Crystal record: Mn4AuNi3O12 (Im-3)

The starting structure is that of AgCu3V4O12 (Im-3), with Cu replaced by Ni, Ag replaced by Au, and V replaced by Mn.

Method
VASP relaxed the atoms and the lattice in PBE+U, with PBE PAW potentials (O, Mn_pv, Ni_pv, Au), a 520 eV cutoff, Gaussian smearing of 0.05 eV, U = 3.9 eV on Mn d, U = 6.2 eV on Ni d and 5×5×5 k-points along the computed cell's own vectors. r2SCAN was run once at that geometry, with no U, from the same starting spins. The spins are collinear and spin–orbit coupling is left out, so no moment has an orbital part. An atom's moment is the part within a sphere round it, so the atoms' moments needn't add up to the cell's. In a test, such moments on V to Ni lay typically 0.2 to 0.4 μB from measured ordered moments. In a test, a search of spin orders like the one below ended with antiparallel spins for three in four known antiferromagnets, and with parallel ones for seven in eight ferromagnets.

Computing times, on virtual CPUs of a shared server
Method | k-points | Work | Runs | Total CPU time
PBE+U (VASP) | 5×5×5 | 1 cell of 20 atoms, relaxed | 10 | 10 h
r2SCAN (VASP) | 5×5×5 | 1 cell of 20 atoms, fixed geometry | 1 | 39 min
A total includes any relaxation, mostly from another method's geometry, and further runs for band edges, spin states, other properties or references, whose cells and meshes can differ.

A machine-learned potential finds that the relaxed structure, once disturbed, distorts and gains about 94 meV per atom or more. In a metal, r2SCAN tends to overstate moments. The PBE+U formation energy is against the pure elements, each relaxed by the same method but with no U on Mn or Ni. It includes the fitted corrections of Wang et al. (2021) that the Materials Project uses: −0.687 eV for each O, −1.668 eV for each Mn and −2.541 eV for each Ni. In a test on known compounds, such values lay typically 0.05 eV per atom from measured enthalpies, and over 0.18 in one case of ten. It doesn't show whether the crystal is stable against other compounds.

Structure
The crystal is cubic, Im-3 (No. 204), with a = 7.382 Å. These and the sites are of the conventional cell, and the computed one has 20 atoms.

Element | Site | Position | Spin moment in PBE+U (μB) | Spin moment in r2SCAN (μB)
O | 24g | 0, 0.3104, 0.1885 | −0.13 | 0.01
Mn | 8c | 1/4, 1/4, 1/4 | 3.39 | 3.12
Ni | 6b | 0, 0, 1/2 | 1.71 | 1.34
Au | 2a | 0, 0, 0 | −0.31 | 0.01

Results
Property | Method and value
Net spin moment of the 20-atom cell | PBE+U gives 17.00 μB, r2SCAN gives 17.00 μB
Formation energy | PBE+U gives −1.315 eV/atom
Volume | PBE+U gives 10.06 Å³ per atom

In PBE+U the state given has parallel spins, and no gap or one of under 0.1 eV. Its spins started with sizes of 5 μB on Mn and 1 μB on Ni. The crystal was first relaxed from a start with parallel spins, and two other patterns of signs were then tried at that geometry. The first state is the one given. The nearest other had antiparallel spins that don't cancel, with a net moment of 5.00 μB for this cell, and lay 20 meV per atom of Mn or Ni above it. An order that wasn't tried may lie lower. The relaxation kept the symmetry of the atoms and their starting spins. Any distortions of under 0.02 Å were then averaged out.